Relaxed structures: Au3Cu5Sn8

A uniaxial stress strained Au3Cu5Sn8 along [001]. Positive strain is tensile. Indices refer to the conventional cell of the ordered crystal (Pm). On the hexagonal axes of the simpler crystal in which Cu and Au aren't told apart, [001] is of the type <0001>. The atoms and the rest of the lattice relaxed, so that the only stress is the imposed one.

Au3Cu5Sn8 (Pm), +1% uniaxial strain along [001], relaxed in PBEsol:
{"group": "Pm", "cell": {"a": 7.235, "b": 4.204, "c": 10.494, "beta": 90.1}, "sites": [["Au", "1a", 0.0046, 0, 0.7587], ["Au", "1a", 0.9986, 0, 0.4889], ["Au", "1b", 0.4937, 0.5, 0.7525], ["Cu", "1a", 0.9974, 0, 0.2415], ["Cu", "1a", 0.9993, 0, 0.0092], ["Cu", "1b", 0.5001, 0.5, 0.4908], ["Cu", "1b", 0.5011, 0.5, 0.0094], ["Cu", "1b", 0.5055, 0.5, 0.2482], ["Sn", "1a", 0.3366, 0, 0.1269], ["Sn", "1a", 0.3426, 0, 0.6112], ["Sn", "1a", 0.6545, 0, 0.3678], ["Sn", "1a", 0.6634, 0, 0.8926], ["Sn", "1b", 0.1663, 0.5, 0.8951], ["Sn", "1b", 0.1739, 0.5, 0.358], ["Sn", "1b", 0.828, 0.5, 0.6219], ["Sn", "1b", 0.8344, 0.5, 0.1274]]}

Au3Cu5Sn8 (Pm), +2% uniaxial strain along [001], relaxed in PBEsol:
{"group": "Pm", "cell": {"a": 7.207, "b": 4.199, "c": 10.598, "beta": 90.12}, "sites": [["Au", "1a", 0.0048, 0, 0.7587], ["Au", "1a", 0.9988, 0, 0.4887], ["Au", "1b", 0.4936, 0.5, 0.7528], ["Cu", "1a", 0.9971, 0, 0.2416], ["Cu", "1a", 0.9992, 0, 0.0094], ["Cu", "1b", 0.5002, 0.5, 0.4906], ["Cu", "1b", 0.501, 0.5, 0.0096], ["Cu", "1b", 0.5056, 0.5, 0.2479], ["Sn", "1a", 0.3369, 0, 0.127], ["Sn", "1a", 0.3434, 0, 0.6112], ["Sn", "1a", 0.6539, 0, 0.3678], ["Sn", "1a", 0.663, 0, 0.8926], ["Sn", "1b", 0.1657, 0.5, 0.8953], ["Sn", "1b", 0.1735, 0.5, 0.3579], ["Sn", "1b", 0.8285, 0.5, 0.6219], ["Sn", "1b", 0.8349, 0.5, 0.1271]]}

Au3Cu5Sn8 (Pm), +3% uniaxial strain along [001], relaxed in PBEsol:
{"group": "Pm", "cell": {"a": 7.18, "b": 4.192, "c": 10.702, "beta": 90.15}, "sites": [["Au", "1a", 0.0048, 0, 0.7586], ["Au", "1a", 0.9991, 0, 0.4885], ["Au", "1b", 0.4937, 0.5, 0.7532], ["Cu", "1a", 0.9968, 0, 0.2417], ["Cu", "1a", 0.9992, 0, 0.0096], ["Cu", "1b", 0.5003, 0.5, 0.4903], ["Cu", "1b", 0.5007, 0.5, 0.0098], ["Cu", "1b", 0.5056, 0.5, 0.2477], ["Sn", "1a", 0.3371, 0, 0.127], ["Sn", "1a", 0.344, 0, 0.6112], ["Sn", "1a", 0.6536, 0, 0.3679], ["Sn", "1a", 0.6628, 0, 0.8927], ["Sn", "1b", 0.1651, 0.5, 0.8953], ["Sn", "1b", 0.173, 0.5, 0.3578], ["Sn", "1b", 0.8289, 0.5, 0.6218], ["Sn", "1b", 0.8352, 0.5, 0.127]]}

Au3Cu5Sn8 (Pm), +3% uniaxial strain along [001], other dimensions held, relaxed in PBEsol:
{"group": "Pm", "cell": {"a": 7.257, "b": 4.214, "c": 10.702, "beta": 90.08}, "sites": [["Au", "1a", 0.0042, 0, 0.7588], ["Au", "1a", 0.9986, 0, 0.4885], ["Au", "1b", 0.4939, 0.5, 0.7529], ["Cu", "1a", 0.9975, 0, 0.2415], ["Cu", "1a", 0.9995, 0, 0.0094], ["Cu", "1b", 0.5, 0.5, 0.4905], ["Cu", "1b", 0.5011, 0.5, 0.0097], ["Cu", "1b", 0.5055, 0.5, 0.2478], ["Sn", "1a", 0.3368, 0, 0.1268], ["Sn", "1a", 0.3426, 0, 0.6116], ["Sn", "1a", 0.6542, 0, 0.368], ["Sn", "1a", 0.6633, 0, 0.8924], ["Sn", "1b", 0.1662, 0.5, 0.8946], ["Sn", "1b", 0.1737, 0.5, 0.3583], ["Sn", "1b", 0.8283, 0.5, 0.622], ["Sn", "1b", 0.8347, 0.5, 0.1271]]}
